W3CrB4 (Amm2)

The starting structure is a calculated one, made by putting other elements into a structure from the Materials Project or the Crystallography Open Database and relaxing it with the learned potential PET-OMat.

The geometry is from r2SCAN (VASP, 520 eV cutoff) under symmetry constraints. Single-point runs followed with RPA@r2SCAN (VASP). Values from PBEsol (Quantum ESPRESSO) follow a separate relaxation.

Computing times, on virtual CPUs of a shared Intel Xeon server
Method | k-points | One run
r2SCAN (VASP) | 7×14×14 | not given
r2SCAN (GPAW) | 7×14×14 | 5.9 min on 8 CPUs
PBEsol (Quantum ESPRESSO) | 7×14×14 | not given
MVS (VASP) | 7×14×14 | not given
SCAN (VASP) | 7×14×14 | not given
RPA@r2SCAN (VASP) | n/a | not given
PBEsol+DMFT (w2dynamics) | 12×12×6 | not given
One run is the wall time to compute the 8-atom cell from scratch, at fixed geometry with those k-points, plus any analysis of its bands, orbitals and charges, which differs between methods. The RPA's time for a cell covers about twenty starts of its program, on the primitive cell and several k-meshes, which count as one run. DMFT's k-points and times are for primitive cells, which can have fewer atoms, and one run covers its bands and all the iterations of its loop.

The properties listed below are for a state with no moment on Cr. The RPA's numerical error is about 5 meV per atom in a crystal with a clear gap and 15 in one without, or at times three times that, so it doesn't resolve smaller differences. Its formation energies count from magnetic elements whose own energies can be 0.1 to 0.2 eV per atom off. The density of states is a broadened average over interpolated bands, and can be 20% or more from the value at the Fermi level itself.

data_W3CrB4
_symmetry_space_group_name_H-M 'Amm2'
_symmetry_Int_Tables_number 38
_cell_length_a 6.102
_cell_length_b 3.114
_cell_length_c 8.329
_cell_angle_alpha 90
_cell_angle_beta 90
_cell_angle_gamma 90
loop_
_atom_site_label
_atom_site_fract_x
_atom_site_fract_y
_atom_site_fract_z
B1 0 0 0.708
B2 0.5 0 0.6993
B3 0.2572 0 0.5795
Cr1 0.5 0 0.0014
W1 0 0 0.0006
W2 0.2579 0 0.2902

Property | Method and value
Formation energy (eV/atom) | r2SCAN gives −0.360, PBEsol gives −0.446, RPA@r2SCAN gives −0.390
Volume per atom (Å³) | r2SCAN gives 9.89, PBEsol gives 9.79
Density of states at E_F (states/eV per atom) | r2SCAN gives 0.45, PBEsol gives 0.50

It has no band gap in r2SCAN, and the states at the Fermi level are mainly W d and Cr d. Dynamical mean-field theory (PBEsol+DMFT in w2dynamics; U = 4.5 eV and J = 0.7 eV on Cr d) describes the paramagnet at 600 K. Such results depend on U and J. The paramagnet is a Fermi liquid. It has a mass enhancement of 1.2 and no large unscreened d moment.

At 0 K, the machine-learned potential PET-OMat-S finds no imaginary vibration in a supercell of 64 atoms.